Relaxed structures: Ag

In pure Ag, every Ag atom was replaced by Cu, In or Au. Each began in the structure of Ag, and the atoms and the lattice relaxed within its symmetry.

Ag (R-3m), relaxed in PBEsol (VASP):
{"group": "R-3m", "cell": {"a": 2.87, "c": 21.029}, "sites": [["Ag", "3a", 0, 0, 0], ["Ag", "6c", 0, 0, 0.2223]]}

Ag (R-3m), relaxed in MS2 (VASP):
{"group": "R-3m", "cell": {"a": 2.88, "c": 21.118}, "sites": [["Ag", "3a", 0, 0, 0], ["Ag", "6c", 0, 0, 0.2223]]}

Ag (R-3m), relaxed in LDA (SIESTA):
{"group": "R-3m", "cell": {"a": 2.832, "c": 20.757}, "sites": [["Ag", "3a", 0, 0, 0], ["Ag", "6c", 0, 0, 0.2223]]}

Cu (R-3m), relaxed in PBEsol (VASP):
{"group": "R-3m", "cell": {"a": 2.525, "c": 18.503}, "sites": [["Cu", "3a", 0, 0, 0], ["Cu", "6c", 0, 0, 0.2224]]}

In (C2/m), relaxed in PBEsol (VASP):
{"group": "C2/m", "cell": {"a": 5.712, "b": 3.322, "c": 8.328, "beta": 103.69}, "sites": [["In", "2a", 0, 0, 0], ["In", "4i", 0.2231, 0, 0.6659]]}

Au (C2/m), relaxed in MS2 (VASP):
{"group": "C2/m", "cell": {"a": 5.055, "b": 2.816, "c": 7.318, "beta": 103.11}, "sites": [["Au", "2a", 0, 0, 0], ["Au", "4i", 0.2173, 0, 0.6673]]}
